Relaxed structures: InBiO2

Biaxial strain was applied to InBiO2 in the (11-20) plane. Positive strain is tensile. Indices refer to the conventional cell of the ordered crystal (P63/mmc). The atoms and the rest of the lattice relaxed, so that the only stress is the imposed one.

InBiO2 (P63/mmc), relaxed in optB88-vdW (VASP):
{"group": "P6_3/mmc", "cell": {"a": 3.38, "c": 13.948}, "sites": [["Bi", "2c", "1/3", "2/3", 0.25], ["In", "2a", 0, 0, 0], ["O", "4f", "1/3", "2/3", 0.0784]]}

InBiO2 (P63/mmc), relaxed in BEEF-vdW (VASP):
{"group": "P6_3/mmc", "cell": {"a": 3.409, "c": 14.036}, "sites": [["Bi", "2c", "1/3", "2/3", 0.25], ["In", "2a", 0, 0, 0], ["O", "4f", "1/3", "2/3", 0.0783]]}

InBiO2 (P63/mmc), relaxed in r2SCAN+SOC (our DFT code):
{"group": "P6_3/mmc", "cell": {"a": 3.349, "c": 13.881}, "sites": [["Bi", "2c", "1/3", "2/3", 0.25], ["In", "2a", 0, 0, 0], ["O", "4f", "1/3", "2/3", 0.0774]]}

InBiO2 (P63/mmc), relaxed in HSE06 (our DFT code):
{"group": "P6_3/mmc", "cell": {"a": 3.339, "c": 13.767}, "sites": [["Bi", "2c", "1/3", "2/3", 0.25], ["In", "2a", 0, 0, 0], ["O", "4f", "1/3", "2/3", 0.0778]]}

InBiO2 (P63/mmc), -1.2% biaxial strain in the (11-20) plane, relaxed in r2SCAN (our DFT code):
{"group": "Cmcm", "cell": {"a": 3.399, "b": 5.737, "c": 13.648}, "sites": [["Bi", "4c", 0, 0.3347, 0.75], ["In", "4a", 0, 0, 0], ["O", "8f", 0, 0.3342, 0.5774]]}

InBiO2 (P63/mmc), -1.2% biaxial strain in the (11-20) plane, relaxed in PBEsol (our DFT code):
{"group": "Cmcm", "cell": {"a": 3.389, "b": 5.723, "c": 13.629}, "sites": [["Bi", "4c", 0, 0.3344, 0.75], ["In", "4a", 0, 0, 0], ["O", "8f", 0, 0.3344, 0.578]]}

InBiO2 (P63/mmc), -1.2% biaxial strain in the (11-20) plane, relaxed in r2SCAN+SOC (our DFT code):
{"group": "Cmcm", "cell": {"a": 3.388, "b": 5.731, "c": 13.714}, "sites": [["Bi", "4c", 0, 0.3341, 0.75], ["In", "4a", 0, 0, 0], ["O", "8f", 0, 0.3341, 0.5772]]}

InBiO2 (P63/mmc), -1.2% biaxial strain in the (11-20) plane, relaxed in HSE06 (our DFT code):
{"group": "Cmcm", "cell": {"a": 3.377, "b": 5.713, "c": 13.602}, "sites": [["Bi", "4c", 0, 0.3336, 0.75], ["In", "4a", 0, 0, 0], ["O", "8f", 0, 0.334, 0.5775]]}

InBiO2 (P63/mmc), -2.4% biaxial strain in the (11-20) plane, relaxed in r2SCAN (our DFT code):
{"group": "Cmcm", "cell": {"a": 3.439, "b": 5.667, "c": 13.483}, "sites": [["Bi", "4c", 0, 0.3367, 0.75], ["In", "4a", 0, 0, 0], ["O", "8f", 0, 0.3352, 0.577]]}

InBiO2 (P63/mmc), -2.4% biaxial strain in the (11-20) plane, relaxed in PBEsol (our DFT code):
{"group": "Cmcm", "cell": {"a": 3.429, "b": 5.653, "c": 13.463}, "sites": [["Bi", "4c", 0, 0.3368, 0.75], ["In", "4a", 0, 0, 0], ["O", "8f", 0, 0.3356, 0.5775]]}

InBiO2 (P63/mmc), -2.4% biaxial strain in the (11-20) plane, relaxed in r2SCAN+SOC (our DFT code):
{"group": "Cmcm", "cell": {"a": 3.426, "b": 5.662, "c": 13.547}, "sites": [["Bi", "4c", 0, 0.3361, 0.75], ["In", "4a", 0, 0, 0], ["O", "8f", 0, 0.3352, 0.5769]]}

InBiO2 (P63/mmc), -2.4% biaxial strain in the (11-20) plane, relaxed in HSE06 (our DFT code):
{"group": "Cmcm", "cell": {"a": 3.42, "b": 5.644, "c": 13.437}, "sites": [["Bi", "4c", 0, 0.3359, 0.75], ["In", "4a", 0, 0, 0], ["O", "8f", 0, 0.3349, 0.5772]]}

InBiO2 (P63/mmc), -3.6% biaxial strain in the (11-20) plane, relaxed in r2SCAN (our DFT code):
{"group": "Cmcm", "cell": {"a": 3.475, "b": 5.597, "c": 13.317}, "sites": [["Bi", "4c", 0, 0.3395, 0.75], ["In", "4a", 0, 0, 0], ["O", "8f", 0, 0.3365, 0.5767]]}

InBiO2 (P63/mmc), -3.6% biaxial strain in the (11-20) plane, relaxed in PBEsol (our DFT code):
{"group": "Cmcm", "cell": {"a": 3.468, "b": 5.584, "c": 13.298}, "sites": [["Bi", "4c", 0, 0.3396, 0.75], ["In", "4a", 0, 0, 0], ["O", "8f", 0, 0.3371, 0.577]]}

InBiO2 (P63/mmc), -3.6% biaxial strain in the (11-20) plane, relaxed in optB88-vdW (VASP):
{"group": "Cmcm", "cell": {"a": 3.502, "b": 5.644, "c": 13.444}, "sites": [["Bi", "4c", 0, 0.3393, 0.75], ["In", "4a", 0, 0, 0], ["O", "8f", 0, 0.3368, 0.5771]]}

InBiO2 (P63/mmc), -3.6% biaxial strain in the (11-20) plane, relaxed in BEEF-vdW (VASP):
{"group": "Cmcm", "cell": {"a": 3.526, "b": 5.693, "c": 13.529}, "sites": [["Bi", "4c", 0, 0.3379, 0.75], ["In", "4a", 0, 0, 0], ["O", "8f", 0, 0.336, 0.5771]]}

InBiO2 (P63/mmc), -3.6% biaxial strain in the (11-20) plane, relaxed in r2SCAN+SOC (our DFT code):
{"group": "Cmcm", "cell": {"a": 3.466, "b": 5.592, "c": 13.381}, "sites": [["Bi", "4c", 0, 0.3393, 0.75], ["In", "4a", 0, 0, 0], ["O", "8f", 0, 0.3365, 0.5765]]}

InBiO2 (P63/mmc), -3.6% biaxial strain in the (11-20) plane, relaxed in HSE06 (our DFT code):
{"group": "Cmcm", "cell": {"a": 3.458, "b": 5.574, "c": 13.271}, "sites": [["Bi", "4c", 0, 0.3386, 0.75], ["In", "4a", 0, 0, 0], ["O", "8f", 0, 0.3362, 0.5768]]}

InBiO2 (P63/mmc), -3.6% biaxial strain in the (11-20) plane, other dimensions held, relaxed in r2SCAN (our DFT code):
{"group": "Cmcm", "cell": {"a": 3.352, "b": 5.597, "c": 13.317}, "sites": [["Bi", "4c", 0, 0.3382, 0.75], ["In", "4a", 0, 0, 0], ["O", "8f", 0, 0.3357, 0.5778]]}

InBiO2 (P63/mmc), -3.6% biaxial strain in the (11-20) plane, other dimensions held, relaxed in PBEsol (our DFT code):
{"group": "Cmcm", "cell": {"a": 3.344, "b": 5.584, "c": 13.298}, "sites": [["Bi", "4c", 0, 0.3382, 0.75], ["In", "4a", 0, 0, 0], ["O", "8f", 0, 0.3359, 0.5783]]}

InBiO2 (P63/mmc), -3.6% biaxial strain in the (11-20) plane, other dimensions held, relaxed in r2SCAN+SOC (our DFT code):
{"group": "Cmcm", "cell": {"a": 3.349, "b": 5.592, "c": 13.381}, "sites": [["Bi", "4c", 0, 0.3379, 0.75], ["In", "4a", 0, 0, 0], ["O", "8f", 0, 0.3356, 0.5777]]}

InBiO2 (P63/mmc), -3.6% biaxial strain in the (11-20) plane, other dimensions held, relaxed in HSE06 (our DFT code):
{"group": "Cmcm", "cell": {"a": 3.338, "b": 5.574, "c": 13.271}, "sites": [["Bi", "4c", 0, 0.3364, 0.75], ["In", "4a", 0, 0, 0], ["O", "8f", 0, 0.3355, 0.5779]]}
